Relaxed structures: Te

Biaxial strain was applied to pure Te in the (0001) plane. Positive strain is tensile. The atoms and the rest of the lattice relaxed, so that the only stress is the imposed one.

Te (P3221), relaxed in r2SCAN+D3(BJ) (VASP):
{"group": "P3_221", "cell": {"a": 4.465, "c": 5.939}, "sites": [["Te", "3a", 0, 0.2653, "1/3"]]}

Te (P3221), relaxed in PBEsol+D3(BJ) (GPAW):
{"group": "P3_221", "cell": {"a": 4.174, "c": 5.946}, "sites": [["Te", "3a", 0, 0.2946, "1/3"]]}

Te (P3221), -1.6% biaxial strain in the (0001) plane, relaxed in r2SCAN+D3(BJ) (VASP):
{"group": "P3_221", "cell": {"a": 4.394, "c": 6.0}, "sites": [["Te", "3a", 0, 0.2689, "1/3"]]}

Te (P3221), -1.6% biaxial strain in the (0001) plane, relaxed in rev-vdW-DF2 (VASP):
{"group": "P3_221", "cell": {"a": 4.323, "c": 6.08}, "sites": [["Te", "3a", 0, 0.2827, "1/3"]]}

Te (P3221), -0.8% biaxial strain in the (0001) plane, relaxed in r2SCAN+D3(BJ) (VASP):
{"group": "P3_221", "cell": {"a": 4.429, "c": 5.969}, "sites": [["Te", "3a", 0, 0.2674, "1/3"]]}

Te (P3221), -0.8% biaxial strain in the (0001) plane, relaxed in rev-vdW-DF2 (VASP):
{"group": "P3_221", "cell": {"a": 4.359, "c": 6.043}, "sites": [["Te", "3a", 0, 0.2813, "1/3"]]}

Te (P3221), +0.8% biaxial strain in the (0001) plane, relaxed in r2SCAN+D3(BJ) (VASP):
{"group": "P3_221", "cell": {"a": 4.501, "c": 5.91}, "sites": [["Te", "3a", 0, 0.2635, "1/3"]]}

Te (P3221), +0.8% biaxial strain in the (0001) plane, relaxed in rev-vdW-DF2 (VASP):
{"group": "P3_221", "cell": {"a": 4.429, "c": 5.969}, "sites": [["Te", "3a", 0, 0.2784, "1/3"]]}

Te (P3221), +1.6% biaxial strain in the (0001) plane, relaxed in r2SCAN+D3(BJ) (VASP):
{"group": "P3_221", "cell": {"a": 4.536, "c": 5.881}, "sites": [["Te", "3a", 0, 0.2618, "1/3"]]}

Te (P3221), +1.6% biaxial strain in the (0001) plane, relaxed in rev-vdW-DF2 (VASP):
{"group": "P3_221", "cell": {"a": 4.464, "c": 5.934}, "sites": [["Te", "3a", 0, 0.2768, "1/3"]]}

Te (P3221), +1.6% biaxial strain in the (0001) plane, relaxed in PBEsol+D3(BJ) (GPAW):
{"group": "P3_221", "cell": {"a": 4.241, "c": 5.871}, "sites": [["Te", "3a", 0, 0.292, "1/3"]]}

Te (P3221), +1.6% biaxial strain in the (0001) plane, other dimensions held, relaxed in r2SCAN+D3(BJ) (VASP):
{"group": "P3_221", "cell": {"a": 4.536, "c": 5.939}, "sites": [["Te", "3a", 0, 0.2596, "1/3"]]}

Te (P3221), +1.6% biaxial strain in the (0001) plane, other dimensions held, relaxed in rev-vdW-DF2 (VASP):
{"group": "P3_221", "cell": {"a": 4.464, "c": 6.006}, "sites": [["Te", "3a", 0, 0.2742, "1/3"]]}
